Relaxed structures: Fe2P2O7

In Fe2P2O7, every Fe atom was replaced by Mg, Mn or Zn. Each began in the structure of Fe2P2O7, and the atoms and the lattice relaxed within its symmetry.

Mg2P2O7 (P21/c), relaxed in r2SCAN (VASP):
{"group": "P2_1/c", "cell": {"a": 4.503, "b": 9.915, "c": 5.207, "beta": 97.74}, "sites": [["Mg", "4e", 0.4002, 0.6557, 0.0898], ["O", "2a", 0, 0, 0], ["O", "4e", 0.1165, 0.702, 0.7634], ["O", "4e", 0.2907, 0.0418, 0.6337], ["O", "4e", 0.3773, 0.1811, 0.0374], ["P", "4e", 0.1428, 0.1121, 0.8438]]}

Mg2P2O7 (P21/c), relaxed in PBEsol (VASP):
{"group": "P2_1/c", "cell": {"a": 4.514, "b": 9.956, "c": 5.225, "beta": 97.62}, "sites": [["Mg", "4e", 0.3998, 0.6554, 0.0902], ["O", "2a", 0, 0, 0], ["O", "4e", 0.1178, 0.7027, 0.764], ["O", "4e", 0.2915, 0.0419, 0.6325], ["O", "4e", 0.3777, 0.1819, 0.038], ["P", "4e", 0.143, 0.1127, 0.8433]]}

Mg2P2O7 (P21/c), held on the lattice of Fe2P2O7, relaxed in r2SCAN (VASP):
{"group": "P2_1/c", "cell": {"a": 4.498, "b": 9.897, "c": 5.472, "beta": 97.28}, "sites": [["Mg", "4e", 0.3886, 0.66, 0.0948], ["O", "2a", 0, 0, 0], ["O", "4e", 0.1152, 0.6996, 0.7645], ["O", "4e", 0.2918, 0.0365, 0.6468], ["O", "4e", 0.3756, 0.1829, 0.0261], ["P", "4e", 0.1444, 0.1101, 0.8443]]}

Mg2P2O7 (P21/c), held on the lattice of Fe2P2O7, relaxed in PBEsol (VASP):
{"group": "P2_1/c", "cell": {"a": 4.62, "b": 9.798, "c": 5.297, "beta": 96.41}, "sites": [["Mg", "4e", 0.3954, 0.6571, 0.0901], ["O", "2a", 0, 0, 0], ["O", "4e", 0.1152, 0.7037, 0.7633], ["O", "4e", 0.2894, 0.041, 0.634], ["O", "4e", 0.3723, 0.183, 0.0322], ["P", "4e", 0.1419, 0.1137, 0.8426]]}
